Mg2Cd2PdPtCu6 (R3m)

Mg2Cd2PdPtCu6 was derived from Mg2NiCu3 (R-3m) by replacing Ni by Pd, then making a 1 + 1 superlattice of Pd and Pt (0001) planes ({111} on the underlying cubic axes), then replacing 50% of the Mg by Cd in an ordered pattern.

How was it computed?
We optimised the atoms and lattice with plane-wave r2SCAN in VASP, keeping the symmetry. For comparison we relaxed it with the machine-learned potential PET-OMat-S.

Computing times, on virtual CPUs of a shared Intel Xeon server
Method | k-points | One run
r2SCAN (VASP) | 7×7×7 | not given
r2SCAN (GPAW) | 7×7×7 | 13 min on 8 CPUs
PET-OMat-S | n/a | under 1 s on 1 CPU
One run is the wall time to compute the 12-atom cell from scratch, at fixed geometry with those k-points, plus any analysis of its bands, orbitals and charges, which differs between methods.

The density of states is a broadened average over interpolated bands, and can be 20% or more from the value at the Fermi level itself.

Where are the atoms?
data_Mg2Cd2PdPtCu6
_symmetry_space_group_name_H-M 'R3m'
_symmetry_Int_Tables_number 160
_cell_length_a 4.892
_cell_length_b 4.892
_cell_length_c 25.879
_cell_angle_alpha 90
_cell_angle_beta 90
_cell_angle_gamma 120
loop_
_atom_site_label
_atom_site_fract_x
_atom_site_fract_y
_atom_site_fract_z
Cd1 0 0 0.3116
Cd2 0 0 0.8116
Mg1 0 0 0.187
Mg2 0 0 0.6864
Pt1 0 0 0.0008
Pd1 0 0 0.5006
Cu1 0.0003 0.5002 0.2504
Cu2 0.1667 0.3334 0.0836

What does the calculation predict?
Property | Method and value
Formation energy (eV/atom) | r2SCAN gives −0.243, PET-OMat-S gives −0.238
Volume per atom (Å³) | r2SCAN gives 14.90, PET-OMat-S gives 15.29
Bulk modulus (GPa) | PET-OMat-S gives 108
Density of states within 0.4 eV of E_F (states/eV per atom) | r2SCAN gives 0.29

It has no band gap in r2SCAN.

What is known of its stability?
At 0 K, PET-OMat-S finds no imaginary vibration in a supercell of 48 atoms. Its r2SCAN energy of mixing from Mg4PdPtCu6 and Cd4PdPtCu6 in the R-3m structure is −13 meV/atom.